Relaxed structures from a DFT study of Ta on Ga's site in GaP (F-43m)

They can include metastable forms and reference structures, such as a clean host or a free molecule. Learned potentials proposed many of the starting structures, and made any amorphous part.

A periodic cell (Ga26P27Ta, charge +2), relaxed in r2SCAN:
54
Lattice="-8.178 0 8.178 0 8.178 8.178 -8.178 8.178 0" pbc="T T T"
Ga -5.402 5.414 0.045
Ga -2.758 2.765 0.059
Ga -5.449 2.739 2.731
Ga -2.732 5.452 2.732
Ga -2.773 0.066 2.772
Ga -0.053 2.768 2.758
Ga -8.138 5.412 2.777
Ga -5.414 8.139 2.764
P -4.088 4.091 4.09
P -6.817 6.818 4.106
P -9.536 9.544 4.104
Ga -5.405 0.067 5.404
Ga -2.728 2.737 5.448
Ga -8.125 2.765 5.421
Ga -0.045 5.414 5.4
Ga -5.447 5.451 5.445
Ga -2.76 8.136 5.418
Ga -10.893 5.466 5.465
Ga -8.178 8.183 5.465
Ga -5.464 10.9 5.463
P -6.817 4.108 6.817
P -9.538 6.821 6.818
P -4.107 6.819 6.816
P -12.249 9.543 6.817
P -6.817 9.544 6.819
P -9.538 12.259 6.815
Ga -5.418 2.768 8.119
Ga -2.776 5.414 8.128
Ga -8.178 5.47 8.178
Ga -10.891 8.183 8.178
Ga -5.466 8.182 8.178
Ga -8.178 10.899 8.177
Ta -8.163 16.277 8.191
P -9.537 4.109 9.54
P -12.249 6.819 9.54
P -6.818 6.821 9.539
P -9.537 9.543 9.538
P -4.107 9.544 9.54
P -14.994 9.57 9.534
P -6.817 12.26 9.54
P -12.273 12.258 9.552
P -9.611 14.956 9.598
Ga -5.463 5.465 10.89
Ga -8.178 8.183 10.89
Ga -10.894 10.899 10.891
P -9.539 6.819 12.25
P -6.817 9.544 12.251
P -12.264 9.567 12.271
P -14.978 12.259 12.259
P -9.559 12.256 12.278
P -12.266 14.982 12.267
P -14.93 14.956 14.926
P -9.521 9.547 15.02
P -12.257 12.256 14.98

A periodic cell (Ga26P27Ta, atomic moments summing to 1.3 μB), relaxed in r2SCAN:
54
Lattice="-8.178 0 8.178 0 8.178 8.178 -8.178 8.178 0" pbc="T T T"
Ga -2.74 2.745 0.009
Ga -5.431 5.432 0.01
Ga -2.741 0.008 2.741
Ga -5.451 2.727 2.728
Ga -0.007 2.745 2.741
Ga -8.171 5.433 2.746
Ga -2.726 5.455 2.728
P -4.088 4.089 4.09
P -6.812 6.816 4.092
P -9.541 9.543 4.09
Ga -5.436 0.007 5.437
Ga -8.171 2.745 5.438
Ga -0.006 5.435 5.434
Ga -8.178 8.182 5.45
Ga -2.727 2.728 5.451
Ga -10.901 5.457 5.456
Ga -5.451 5.455 5.451
Ga -5.455 10.906 5.454
P -6.813 4.096 6.813
P -9.538 6.819 6.817
P -4.091 6.817 6.812
P -12.264 9.543 6.814
P -6.815 9.541 6.816
P -9.541 12.263 6.814
Ga -5.436 2.746 8.169
Ga -2.745 5.434 8.168
Ga -8.178 5.456 8.178
Ga -10.905 8.182 8.178
Ga -5.45 8.182 8.178
Ga -8.178 10.907 8.178
Ta -8.174 16.324 8.181
P -9.542 4.096 9.544
P -12.263 6.816 9.545
P -6.816 6.819 9.54
P -9.54 9.541 9.541
P -4.09 9.544 9.543
P -12.268 12.265 9.546
P -6.813 12.262 9.544
P -14.958 9.586 9.573
P -9.587 14.943 9.586
Ga -5.455 5.457 10.9
Ga -13.613 8.18 10.921
Ga -8.178 8.183 10.906
Ga -10.902 10.906 10.901
P -9.542 6.816 12.266
P -6.813 9.544 12.267
P -12.267 9.556 12.268
P -14.987 12.265 12.265
P -9.547 12.265 12.27
P -12.266 14.991 12.268
Ga -10.92 8.181 13.613
P -9.573 9.584 14.962
P -12.263 12.264 14.988
P -14.945 14.943 14.95

A periodic cell (Ga26P27Ta, charge -2), relaxed in r2SCAN:
54
Lattice="-8.178 0 8.178 0 8.178 8.178 -8.178 8.178 0" pbc="T T T"
Ga -2.73 5.447 2.72
Ga -5.466 8.18 2.717
P -4.095 4.07 4.082
P -6.821 6.795 4.074
P -9.549 9.531 4.068
Ga -8.189 8.167 5.426
Ga -2.744 8.181 5.437
Ga -10.923 10.863 5.442
Ga -5.457 5.446 5.451
Ga -8.172 13.6 5.478
P -6.822 4.086 6.803
P -9.551 6.804 6.806
P -4.081 6.796 6.812
P -12.297 9.524 6.807
P -6.819 9.523 6.802
P -9.558 12.222 6.802
Ta -8.195 0.058 8.159
Ga -8.184 5.444 8.176
Ga -10.934 8.164 8.167
Ga -5.44 8.172 8.171
Ga -13.621 10.912 8.188
Ga -8.188 10.886 8.174
Ga -10.875 13.608 8.195
Ga -5.496 13.611 8.153
P -9.555 4.083 9.537
P -12.288 6.794 9.535
P -6.817 6.813 9.539
P -9.56 9.52 9.54
P -4.074 9.525 9.536
P -6.814 12.224 9.542
P -12.266 12.277 9.534
P -9.491 14.983 9.484
P -14.974 9.582 9.56
Ga -8.187 8.171 10.917
Ga -16.348 10.91 10.914
Ga -10.917 10.908 10.9
Ga -5.449 10.862 10.903
Ga -13.624 13.631 10.912
Ga -8.203 13.611 10.866
Ga -10.868 16.286 10.864
P -9.558 12.286 12.246
P -9.547 6.797 12.276
P -12.281 9.537 12.252
P -6.819 9.528 12.278
P -14.998 12.274 12.269
P -12.277 15.027 12.254
Ga -13.634 10.905 13.619
Ga -8.202 10.923 13.594
Ga -10.933 13.637 13.604
Ga -13.673 16.282 13.657
P -9.595 9.6 14.932
P -12.289 12.283 14.981
P -15.052 14.977 15.029
Ga -10.936 10.917 16.33

A periodic cell (Ga26P27Ta, charge -2, atomic moments summing to 1.1 μB), relaxed in r2SCAN:
54
Lattice="-8.178 0 8.178 0 8.178 8.178 -8.178 8.178 0" pbc="T T T"
Ga -8.161 10.912 2.752
P -4.085 4.078 4.093
P -6.812 6.805 4.078
P -9.542 9.531 4.074
Ga -8.174 8.178 5.439
Ga -2.735 8.165 5.441
Ga -10.908 10.874 5.449
Ga -5.45 5.454 5.456
Ga -8.149 13.629 5.487
P -6.809 4.082 6.814
P -9.541 6.815 6.815
P -4.073 6.798 6.822
P -12.283 9.53 6.813
P -6.805 9.534 6.815
P -9.546 12.249 6.809
Ta -8.218 0.167 8.14
Ga -8.178 5.446 8.179
Ga -10.919 8.176 8.181
Ga -5.434 8.175 8.18
Ga -13.606 10.911 8.195
Ga -8.173 10.908 8.183
Ga -2.762 10.929 8.173
Ga -10.863 13.629 8.211
Ga -5.487 13.63 8.154
P -9.542 4.082 9.548
P -12.283 6.804 9.541
P -6.81 6.812 9.546
P -9.542 9.534 9.548
P -4.066 9.529 9.548
P -12.259 12.277 9.549
P -9.447 14.999 9.463
P -14.934 9.582 9.605
P -6.799 12.248 9.558
Ga -10.904 5.454 10.903
Ga -13.624 8.184 10.911
Ga -8.177 8.176 10.921
Ga -10.909 10.906 10.917
Ga -5.439 10.867 10.915
Ga -13.614 13.632 10.92
Ga -8.196 13.632 10.875
Ga -10.853 16.268 10.862
P -9.535 6.799 12.28
P -12.264 9.537 12.269
P -6.807 9.529 12.288
P -14.983 12.279 12.277
P -9.552 12.29 12.255
P -12.266 15.024 12.268
Ga -13.617 10.906 13.624
Ga -8.18 10.932 13.588
Ga -10.916 13.633 13.618
Ga -13.674 16.268 13.679
P -9.651 9.648 14.873
P -12.276 12.287 14.985
P -15.077 14.999 15.083

A periodic cell (Ga26P27Ta, charge -4), relaxed in r2SCAN:
54
Lattice="-8.178 0 8.178 0 8.178 8.178 -8.178 8.178 0" pbc="T T T"
Ga -6.007 7.598 2.18
Ga -0.208 2.548 2.555
Ga -5.441 2.756 2.735
P -4.054 4.114 4.123
P -9.609 9.517 4.133
P -6.865 6.707 4.153
Ga -8.19 8.16 5.44
Ga -5.393 5.514 5.496
Ga -10.852 10.93 5.499
P -12.221 9.522 6.749
P -6.821 4.163 6.763
P -9.58 6.795 6.779
P -3.994 6.872 6.845
P -6.813 9.54 6.793
P -9.501 12.335 6.854
Ga -5.586 2.584 7.983
Ga -8.197 5.474 8.162
Ga -10.916 8.163 8.169
Ga -5.434 8.188 8.172
Ga -8.172 10.909 8.182
Ga -10.798 13.738 8.303
Ta -15.802 8.719 8.723
P -12.287 12.227 9.42
P -9.598 4.161 9.534
P -12.21 6.713 9.493
P -6.815 6.815 9.543
P -9.562 9.543 9.545
P -6.81 12.291 9.547
P -9.342 15.19 9.53
P -4.072 9.558 9.552
P -14.409 9.984 10.114
Ga -8.183 8.19 10.925
Ga -11.045 10.846 10.914
Ga -13.673 13.505 10.865
Ga -8.278 13.616 10.909
Ga -10.894 16.294 10.887
Ga -10.862 5.516 10.958
P -12.305 9.384 12.232
P -15.121 12.214 12.232
P -9.616 12.213 12.232
P -12.325 14.948 12.211
P -6.803 9.56 12.284
P -9.513 6.872 12.36
Ga -13.625 10.848 13.487
Ga -10.957 13.595 13.581
Ga -13.647 16.297 13.643
Ga -10.812 8.389 13.722
Ga -8.232 10.921 13.654
Ga -16.233 13.727 13.723
P -12.309 12.215 14.92
P -9.343 9.562 15.192
P -15.012 15.182 15.18
Ga -10.885 10.923 16.297
Ga -13.629 13.622 16.256

A periodic cell (Ga26P27Ta, charge -3, atomic moments summing to 0.6 μB), relaxed in r2SCAN:
54
Lattice="-8.178 0 8.178 0 8.178 8.178 -8.178 8.178 0" pbc="T T T"
Ga -6.045 7.631 2.136
Ga -5.45 2.729 2.728
Ga -0.086 2.787 2.774
P -4.074 4.099 4.104
P -6.876 6.723 4.122
P -9.561 9.547 4.098
Ga -8.18 8.169 5.438
Ga -5.41 5.505 5.468
Ga -10.882 10.905 5.473
P -6.802 4.133 6.782
P -9.56 6.808 6.799
P -4.017 6.857 6.825
P -12.259 9.549 6.798
P -6.808 9.544 6.794
P -9.525 12.306 6.83
Ga -5.4 2.792 8.096
Ga -8.178 5.463 8.178
Ga -10.919 8.17 8.18
Ga -5.432 8.188 8.166
Ga -8.177 10.911 8.177
Ga -10.796 13.73 8.255
Ta -15.968 8.548 8.563
P -12.236 6.724 9.482
P -6.809 6.827 9.549
P -9.561 9.547 9.548
P -12.213 12.318 9.515
P -6.812 12.273 9.545
P -9.357 15.099 9.514
P -9.574 4.133 9.553
P -4.069 9.54 9.555
P -14.619 9.976 9.917
Ga -10.887 5.504 10.944
Ga -8.191 8.189 10.924
Ga -11.021 10.831 10.946
Ga -13.625 13.607 10.909
Ga -8.273 13.571 10.923
Ga -10.854 16.291 10.873
P -12.384 9.374 12.152
P -9.529 6.854 12.339
P -6.801 9.54 12.288
P -9.604 12.193 12.269
P -15.017 12.315 12.317
P -12.268 15.011 12.266
Ga -13.59 10.832 13.514
Ga -10.899 8.347 13.63
Ga -10.928 13.596 13.607
Ga -8.2 10.895 13.656
Ga -16.276 13.725 13.734
Ga -13.66 16.292 13.682
P -12.264 12.192 14.932
P -9.435 9.522 15.095
P -15.018 15.095 15.173
Ga -10.876 10.893 16.332
Ga -13.611 13.57 16.262

A periodic cell (Ga26P27Ta, charge -1, atomic moments summing to 0.7 μB), relaxed in r2SCAN:
54
Lattice="-8.178 0 8.178 0 8.178 8.178 -8.178 8.178 0" pbc="T T T"
Ga -0.009 2.753 2.752
P -4.091 4.086 4.088
P -6.813 6.817 4.082
P -9.546 9.539 4.075
Ga -2.737 2.706 5.442
Ga -5.452 5.46 5.45
Ga -8.18 8.185 5.44
Ga -8.186 13.623 5.462
P -6.813 4.098 6.809
P -9.543 6.822 6.811
P -4.085 6.816 6.811
P -12.282 9.54 6.81
P -6.811 9.54 6.811
P -9.55 12.248 6.805
Ta -8.183 0.05 8.173
Ga -5.431 2.748 8.175
Ga -8.18 5.457 8.174
Ga -10.916 8.185 8.174
Ga -5.444 8.183 8.179
Ga -8.179 10.906 8.176
Ga -2.755 10.93 8.178
Ga -10.893 13.621 8.177
Ga -5.464 13.618 8.17
P -9.546 4.1 9.542
P -12.275 6.817 9.538
P -6.817 6.82 9.541
P -9.545 9.54 9.543
P -4.081 9.541 9.543
P -6.808 12.249 9.547
P -12.263 12.285 9.539
P -9.52 14.967 9.516
P -14.959 9.61 9.587
Ga -10.91 5.46 10.901
Ga -5.449 5.462 10.909
Ga -13.621 8.194 10.911
Ga -8.179 8.184 10.913
Ga -10.908 10.916 10.899
Ga -5.447 10.886 10.91
Ga -8.177 13.622 10.891
Ga -10.889 16.308 10.883
P -9.547 6.816 12.27
P -6.812 9.54 12.278
P -12.269 9.559 12.265
P -14.995 12.288 12.275
P -9.551 12.291 12.252
P -12.27 15.015 12.261
Ga -10.917 8.194 13.618
Ga -13.633 10.916 13.627
Ga -8.177 10.938 13.592
Ga -10.915 13.646 13.618
Ga -13.647 16.306 13.644
P -9.584 9.621 14.937
P -12.273 12.285 14.984
P -15.018 14.966 15.013

A periodic cell (Ga26P27Ta, charge -1, atomic moments summing to 1.7 μB), relaxed in r2SCAN:
54
Lattice="-8.178 0 8.178 0 8.178 8.178 -8.178 8.178 0" pbc="T T T"
Ga -5.453 2.726 2.725
Ga -8.185 5.453 2.732
Ga -5.437 8.18 2.743
P -4.086 4.087 4.092
P -6.808 6.812 4.087
P -9.54 9.539 4.091
Ga -8.172 8.177 5.448
Ga -2.744 8.166 5.431
Ga -5.455 5.451 5.457
Ga -10.9 10.904 5.456
P -6.813 4.079 6.816
P -9.54 6.815 6.818
P -4.086 6.807 6.814
P -12.267 9.539 6.815
P -6.81 9.542 6.816
P -9.539 12.272 6.815
Ta -8.208 0.07 8.149
Ga -8.177 5.448 8.179
Ga -10.909 8.178 8.185
Ga -5.444 8.178 8.175
Ga -13.62 10.906 8.192
Ga -8.175 10.914 8.181
Ga -10.901 13.633 8.193
P -9.54 4.08 9.543
P -12.27 6.811 9.548
P -6.812 6.814 9.542
P -9.54 9.543 9.545
P -4.085 9.541 9.545
P -12.266 12.263 9.543
P -6.81 12.275 9.547
P -14.939 9.552 9.597
P -9.534 14.973 9.552
Ga -10.9 5.451 10.9
Ga -8.18 8.178 10.909
Ga -16.342 10.907 10.915
Ga -10.908 10.905 10.915
Ga -13.627 13.624 10.906
Ga -10.898 16.34 10.903
P -9.542 6.808 12.269
P -12.263 9.545 12.27
P -6.812 9.54 12.269
P -14.987 12.262 12.268
P -9.547 12.268 12.269
P -12.265 14.996 12.269
Ga -13.618 10.905 13.627
Ga -8.183 10.918 13.61
Ga -16.34 13.632 13.629
Ga -10.903 13.624 13.631
Ga -13.633 16.34 13.635
P -9.633 9.601 14.897
P -12.264 12.269 14.99
P -14.986 14.974 14.998
Ga -10.923 10.918 16.349
Ga -13.628 13.632 16.349

A periodic cell (Ga26P27Ta, charge +1, atomic moments summing to 0.7 μB), relaxed in r2SCAN:
54
Lattice="-8.178 0 8.178 0 8.178 8.178 -8.178 8.178 0" pbc="T T T"
Ga -2.742 2.758 0.032
Ga -5.397 5.407 0.022
Ga -5.45 2.732 2.73
Ga -2.728 5.459 2.736
Ga -5.434 8.16 2.74
Ga -2.757 0.042 2.755
Ga -0.032 2.761 2.752
Ga -8.155 5.423 2.752
P -4.088 4.09 4.091
P -6.821 6.82 4.091
P -9.54 9.544 4.096
Ga -5.422 0.041 5.425
Ga -2.728 2.731 5.45
Ga -8.148 2.757 5.428
Ga -0.023 5.424 5.426
Ga -5.451 5.459 5.442
Ga -2.745 8.16 5.436
Ga -10.896 5.46 5.457
Ga -8.18 8.183 5.457
Ga -5.457 10.9 5.459
P -6.815 4.109 6.808
P -9.539 6.818 6.816
P -4.102 6.818 6.814
P -12.26 9.546 6.817
P -6.816 9.541 6.817
P -9.543 12.259 6.818
Ga -5.433 2.764 8.145
Ga -2.775 5.415 8.152
Ga -8.178 5.462 8.178
Ga -10.899 8.183 8.175
Ga -5.458 8.183 8.181
Ga -8.178 10.9 8.178
Ta -8.169 16.29 8.184
P -9.542 4.108 9.549
P -12.254 6.816 9.541
P -6.817 6.819 9.541
P -9.54 9.541 9.541
P -4.096 9.547 9.541
P -14.986 9.6 9.538
P -6.811 12.258 9.539
P -12.277 12.257 9.552
P -9.618 14.938 9.58
Ga -5.46 5.461 10.898
Ga -8.177 8.183 10.899
Ga -10.9 10.902 10.896
P -9.535 6.819 12.266
P -6.815 9.543 12.261
P -12.266 9.555 12.267
P -14.981 12.262 12.268
P -9.551 12.261 12.268
P -12.266 14.988 12.268
P -9.542 9.587 15.004
P -12.25 12.251 14.98
P -14.914 14.933 14.956

A periodic cell (Ga63P64Ta, charge +2), relaxed in r2SCAN:
128
Lattice="-10.904 0 10.904 0 10.904 10.904 -10.904 10.904 0" pbc="T T T"
Ga -5.448 5.449 0.011
Ga -8.132 8.134 0.043
Ga -2.767 2.769 0.05
Ga -5.463 2.737 2.735
Ga -8.171 5.443 2.734
Ga -2.736 5.462 2.736
Ga -5.443 8.17 2.736
Ga -2.776 0.053 2.775
Ga -0.049 2.77 2.768
Ga -10.864 8.134 2.773
Ga -8.139 10.865 2.765
P -4.09 4.09 4.091
P -6.815 6.813 4.09
P -9.539 9.54 4.103
P -12.266 12.268 4.108
Ga -8.17 2.737 5.442
Ga -0.01 5.449 5.448
Ga -2.736 8.17 5.443
Ga -5.452 0.012 5.452
Ga -2.734 2.737 5.462
Ga -10.893 5.449 5.456
Ga -5.452 5.452 5.452
Ga -13.627 8.181 5.461
Ga -8.169 8.17 5.461
Ga -10.903 10.902 5.467
Ga -5.452 10.895 5.453
Ga -8.181 13.627 5.463
P -6.813 4.09 6.814
P -9.541 6.816 6.816
P -4.09 6.813 6.814
P -12.267 9.541 6.819
P -6.816 9.542 6.815
P -14.992 12.266 6.816
P -9.541 12.265 6.819
P -12.264 14.992 6.816
Ga -8.129 0.053 8.129
Ga -10.856 2.768 8.138
Ga -0.043 8.133 8.13
Ga -2.765 10.863 8.139
Ga -5.442 2.737 8.169
Ga -2.734 5.443 8.169
Ga -13.629 5.463 8.18
Ga -8.168 5.462 8.168
Ga -16.348 8.181 8.182
Ga -10.902 8.18 8.18
Ga -5.462 8.17 8.167
Ga -13.628 10.906 8.181
Ga -8.18 10.901 8.18
Ga -10.906 13.628 8.181
Ga -5.462 13.627 8.181
Ga -8.182 16.347 8.182
P -9.541 4.107 9.54
P -12.268 6.819 9.541
P -6.815 6.815 9.541
P -14.99 9.54 9.542
P -9.541 9.541 9.541
P -4.105 9.54 9.538
P -17.7 12.268 9.541
P -12.266 12.266 9.542
P -6.819 12.266 9.542
P -14.992 14.992 9.544
P -9.542 14.99 9.543
P -12.267 17.703 9.54
Ga -8.136 2.77 10.853
Ga -5.456 5.449 10.894
Ga -10.904 5.47 10.904
Ga -2.774 8.133 10.858
Ga -13.629 8.18 10.907
Ga -8.18 8.18 10.901
Ga -16.341 10.902 10.906
Ga -10.904 10.903 10.904
Ga -5.468 10.903 10.903
Ga -13.627 13.628 10.902
Ga -8.181 13.628 10.906
Ga -10.904 16.344 10.904
Ta -10.897 21.759 10.91
P -12.267 4.107 12.268
P -14.992 6.815 12.267
P -9.54 6.819 12.268
P -17.704 9.54 12.27
P -12.267 9.541 12.267
P -6.818 9.54 12.267
P -20.443 12.287 12.266
P -14.989 12.266 12.267
P -9.542 12.266 12.266
P -4.108 12.268 12.267
P -17.717 14.994 12.278
P -12.266 14.99 12.266
P -6.816 14.992 12.265
P -15 17.71 12.275
P -9.54 17.705 12.269
P -12.314 20.417 12.306
Ga -8.18 5.463 13.628
Ga -10.907 8.18 13.628
Ga -5.46 8.181 13.627
Ga -13.628 10.901 13.628
Ga -8.18 10.907 13.628
Ga -16.346 13.627 13.627
Ga -10.902 13.628 13.627
Ga -13.626 16.347 13.626
P -12.267 6.816 14.993
P -14.993 9.542 14.993
P -9.541 9.54 14.99
P -17.717 12.277 14.996
P -12.267 12.266 14.989
P -6.816 12.266 14.992
P -20.434 14.994 14.995
P -14.994 14.995 14.993
P -9.543 14.992 14.992
P -17.717 17.72 14.994
P -12.276 17.71 15.001
P -14.999 20.436 15.001
Ga -8.181 8.181 16.347
Ga -10.905 10.903 16.34
Ga -13.628 13.628 16.345
Ga -16.356 16.357 16.356
P -12.269 9.54 17.704
P -14.994 12.278 17.718
P -9.542 12.268 17.701
P -17.718 14.995 17.719
P -12.278 14.993 17.718
P -20.436 17.709 17.711
P -14.995 17.72 17.718
P -17.712 20.436 17.712
P -14.994 14.993 20.435
P -17.712 17.71 20.437
P -20.403 20.417 20.401
P -12.261 12.275 20.454

A periodic cell (Ga63P64Ta, atomic moments summing to 1.3 μB), relaxed in r2SCAN:
128
Lattice="-10.904 0 10.904 0 10.904 10.904 -10.904 10.904 0" pbc="T T T"
Ga -2.743 2.742 0.003
Ga -5.452 5.452 0.001
Ga -8.158 8.157 0.004
Ga -2.742 0.002 2.743
Ga -5.453 2.726 2.727
Ga -0.002 2.742 2.743
Ga -8.176 5.45 2.727
Ga -2.726 5.453 2.726
Ga -10.901 8.157 2.746
Ga -5.45 8.176 2.726
Ga -8.158 10.901 2.745
P -4.088 4.088 4.089
P -6.814 6.814 4.09
P -9.539 9.539 4.092
P -12.268 12.268 4.091
Ga -5.452 0 5.452
Ga -8.177 2.726 5.451
Ga -2.727 2.726 5.453
Ga -10.903 5.452 5.452
Ga -5.452 5.451 5.452
Ga -0.001 5.452 5.452
Ga -13.63 8.179 5.455
Ga -8.177 8.176 5.454
Ga -2.726 8.176 5.45
Ga -10.904 10.904 5.451
Ga -5.452 10.902 5.452
Ga -8.179 13.629 5.453
P -6.815 4.088 6.815
P -9.541 6.813 6.816
P -4.089 6.814 6.815
P -12.265 9.541 6.816
P -6.815 9.54 6.815
P -14.994 12.266 6.814
P -9.541 12.265 6.815
P -12.267 14.992 6.814
Ga -8.161 0.002 8.161
Ga -10.902 2.742 8.161
Ga -5.451 2.726 8.177
Ga -13.629 5.454 8.179
Ga -8.177 5.453 8.178
Ga -2.727 5.45 8.177
Ga -16.352 8.179 8.178
Ga -10.904 8.178 8.178
Ga -5.454 8.176 8.178
Ga -0.003 8.157 8.159
Ga -13.63 10.904 8.177
Ga -8.178 10.903 8.178
Ga -2.744 10.901 8.159
Ga -10.905 13.63 8.177
Ga -5.453 13.629 8.179
Ga -8.178 16.353 8.178
P -9.539 4.09 9.539
P -12.266 6.814 9.542
P -6.815 6.814 9.542
P -14.992 9.541 9.542
P -9.541 9.54 9.541
P -4.092 9.539 9.539
P -17.716 12.267 9.54
P -12.267 12.266 9.54
P -6.815 12.265 9.542
P -14.993 14.992 9.541
P -9.541 14.991 9.542
P -12.268 17.713 9.539
Ga -8.16 2.742 10.901
Ga -10.904 5.451 10.904
Ga -5.451 5.452 10.903
Ga -13.63 8.178 10.904
Ga -8.178 8.178 10.904
Ga -2.745 8.158 10.9
Ga -16.356 10.904 10.904
Ga -10.904 10.905 10.904
Ga -5.451 10.904 10.904
Ga -13.63 13.63 10.903
Ga -8.177 13.63 10.905
Ga -10.904 16.355 10.904
Ta -10.902 21.795 10.905
P -12.268 4.09 12.269
P -14.992 6.813 12.266
P -9.542 6.814 12.266
P -17.715 9.539 12.269
P -12.266 9.54 12.267
P -6.815 9.542 12.266
P -20.412 12.298 12.299
P -14.992 12.265 12.267
P -9.54 12.266 12.268
P -4.091 12.268 12.268
P -17.711 15 12.269
P -12.266 14.991 12.267
P -6.814 14.992 12.267
P -15.002 17.709 12.27
P -9.539 17.713 12.269
P -12.302 20.406 12.302
Ga -8.178 5.454 13.629
Ga -10.904 8.178 13.63
Ga -5.455 8.178 13.63
Ga -13.63 10.903 13.63
Ga -8.177 10.904 13.631
Ga -16.354 13.63 13.629
Ga -10.903 13.63 13.631
Ga -13.629 16.353 13.629
P -12.266 6.813 14.993
P -14.992 9.54 14.993
P -9.542 9.542 14.993
P -17.711 12.27 15.001
P -12.266 12.265 14.993
P -6.814 12.266 14.994
P -20.442 15.001 15.001
P -14.993 14.991 14.994
P -9.54 14.992 14.994
P -17.719 17.718 14.993
P -12.271 17.709 15.002
P -15.002 20.442 15.002
Ga -8.178 8.179 16.352
Ga -10.904 10.904 16.357
Ga -13.628 13.629 16.355
Ga -16.356 16.356 16.356
P -12.268 9.539 17.716
P -15.001 12.27 17.711
P -9.539 12.268 17.717
P -17.718 14.991 17.719
P -12.269 15 17.712
P -20.441 17.709 17.71
P -14.992 17.718 17.719
P -17.71 20.442 17.71
P -12.298 12.297 20.413
P -15 15 20.443
P -17.709 17.709 20.441
P -20.408 20.406 20.41

A periodic cell (Ga63P64Ta, charge -2), relaxed in r2SCAN:
128
Lattice="-10.904 0 10.904 0 10.904 10.904 -10.904 10.904 0" pbc="T T T"
Ga -8.173 10.905 2.731
Ga -10.892 13.628 2.736
P -4.089 4.086 4.088
P -6.817 6.813 4.087
P -9.546 9.532 4.085
P -12.269 12.259 4.082
Ga -8.185 8.182 5.446
Ga -10.906 10.899 5.441
Ga -13.624 13.615 5.439
Ga -5.452 5.452 5.452
Ga -5.454 10.899 5.45
Ga -10.902 16.356 5.455
P -6.816 4.087 6.815
P -9.539 6.814 6.815
P -4.087 6.814 6.817
P -12.269 9.537 6.813
P -6.817 9.536 6.819
P -14.995 12.269 6.813
P -9.543 12.263 6.811
P -12.273 14.987 6.812
Ga -8.183 5.446 8.183
Ga -10.906 8.175 8.176
Ga -5.445 8.181 8.187
Ga -13.634 10.901 8.173
Ga -8.178 10.905 8.177
Ga -2.734 10.903 8.17
Ga -16.37 13.615 8.184
Ga -10.905 13.63 8.174
Ga -13.625 16.355 8.184
Ga -10.88 19.067 8.194
P -9.54 4.088 9.54
P -12.268 6.812 9.54
P -6.814 6.813 9.539
P -14.996 9.538 9.539
P -9.542 9.539 9.541
P -4.082 9.531 9.547
P -17.727 12.258 9.538
P -12.269 12.265 9.539
P -6.81 12.262 9.543
P -14.997 14.986 9.536
P -9.539 14.988 9.538
P -12.267 17.706 9.541
Ta -10.91 0.046 10.897
Ga -10.904 5.443 10.904
Ga -13.633 8.175 10.902
Ga -8.176 8.174 10.906
Ga -16.368 10.899 10.902
Ga -10.905 10.905 10.904
Ga -5.439 10.898 10.907
Ga -19.073 13.627 10.917
Ga -13.634 13.63 10.904
Ga -8.175 13.629 10.903
Ga -2.737 13.632 10.895
Ga -16.353 16.356 10.908
Ga -10.905 16.353 10.904
Ga -5.456 16.356 10.902
Ga -13.612 19.069 10.93
Ga -8.193 19.069 10.88
P -12.235 20.439 12.241
P -12.268 4.088 12.269
P -14.993 6.813 12.269
P -9.541 6.811 12.268
P -17.724 9.531 12.261
P -12.267 9.539 12.266
P -6.813 9.537 12.268
P -20.42 12.287 12.294
P -14.997 12.263 12.265
P -9.54 12.265 12.268
P -4.08 12.256 12.271
P -17.708 15.002 12.261
P -12.27 14.988 12.269
P -6.812 14.985 12.272
P -15.003 17.71 12.267
P -9.541 17.706 12.267
Ga -13.625 5.445 13.625
Ga -16.363 8.181 13.622
Ga -10.903 8.175 13.632
Ga -13.631 10.905 13.63
Ga -8.175 10.9 13.634
Ga -16.361 13.63 13.629
Ga -10.905 13.629 13.633
Ga -5.438 13.614 13.623
Ga -19.079 16.349 13.632
Ga -13.634 16.358 13.632
Ga -8.183 16.354 13.623
Ga -16.351 19.079 13.636
Ga -10.927 19.068 13.618
Ga -13.607 21.76 13.614
P -12.269 6.813 14.993
P -14.99 9.536 14.99
P -9.54 9.538 14.995
P -17.712 12.265 15
P -12.266 12.262 14.997
P -6.813 12.268 14.994
P -20.451 15.003 15.004
P -14.993 14.988 14.993
P -9.536 14.986 14.995
P -17.719 17.716 14.993
P -12.27 17.709 15.003
P -14.999 20.454 14.999
Ga -13.622 8.181 16.362
Ga -10.902 10.899 16.369
Ga -19.083 13.631 16.351
Ga -13.63 13.629 16.36
Ga -8.183 13.615 16.368
Ga -16.357 16.353 16.355
Ga -10.906 16.356 16.352
Ga -19.075 19.079 16.36
Ga -13.638 19.079 16.351
Ga -16.356 21.798 16.355
P -12.261 9.53 17.724
P -15.003 12.263 17.709
P -9.536 12.257 17.727
P -17.718 14.989 17.719
P -12.263 15.003 17.706
P -20.444 17.709 17.708
P -14.994 17.715 17.718
P -17.713 20.454 17.712
Ga -16.352 13.63 19.082
Ga -10.912 13.632 19.07
Ga -13.633 16.35 19.08
Ga -19.08 16.358 19.078
Ga -16.361 19.079 19.074
Ga -19.099 21.76 19.103
P -12.303 12.3 20.407
P -17.71 17.709 20.442
P -15.005 15.003 20.45
P -20.473 20.438 20.472
